Orthorhombic Mg4SnTe5 from first principles

Mg4SnTe5 was modelled from Pb4SnTe5 (Immm; itself made from PbTe by substitution) by replacing Pb by Mg.

The geometry is from r2SCAN (our DFT code, 500 eV cutoff) under symmetry constraints. Single-point runs followed with rVV10 (VASP). Values from PBEsol (our DFT code) and the machine-learned potential PET-OMAD-S follow a separate relaxation.

Computing times, on virtual CPUs of a shared AMD EPYC server
Method | k-points | One run
r2SCAN (our DFT code) | 8×8×8 | 96 s on 2 CPUs
PBEsol (our DFT code) | 8×8×8 | 2.3 min on 1 CPU
rVV10 (VASP) | 8×8×8 | not given
r2SCAN+SOC (our DFT code) | 8×8×8 | 1.8 min on 6 CPUs
HSE06 (our DFT code) | 8×8×8 | 88 s on 16 CPUs
PET-OMAD-S | n/a | under 1 s on 1 CPU
One run is the wall time to compute the 10-atom cell from scratch, at fixed geometry with those k-points, plus any analysis of its bands, orbitals and charges, which differs between methods.

Spin-orbit coupling is left out of the properties listed below, though the crystal holds Te.

data_Mg4SnTe5
_symmetry_space_group_name_H-M 'Immm'
_symmetry_Int_Tables_number 71
_cell_length_a 4.256
_cell_length_b 6.086
_cell_length_c 21.367
_cell_angle_alpha 90
_cell_angle_beta 90
_cell_angle_gamma 90
loop_
_atom_site_label
_atom_site_fract_x
_atom_site_fract_y
_atom_site_fract_z
Sn1 0.5 0 0
Te1 0 0 0.1077
Te2 0 0 0.3009
Te3 0 0 0.5
Mg1 0 0.5 0.1009
Mg2 0.5 0 0.2041

Mg has 6 Te at 2.96 to 3.05 Å; Sn has 6 Te at 3.04 to 3.13 Å.

At 0 K, r2SCAN finds no imaginary vibration at the zone centre.

Property | r2SCAN | PBEsol | PET-OMAD-S | rVV10
Band gap (eV) | 0.16 | 0.00 | n/a | 0.00
Formation energy (eV/atom) | −0.823 | −0.708 | −0.715 | n/a
Volume per atom (Å³) | 27.67 | 26.95 | 26.71 | n/a
Bulk modulus (GPa) | n/a | 49 | 47 | n/a
Shear modulus (GPa) | n/a | 29 | 28 | n/a
Debye temperature from elasticity (K) | n/a | 260 | 254 | n/a
Highest TO phonon at Γ (cm⁻¹) | 236 | 232 | 222 | n/a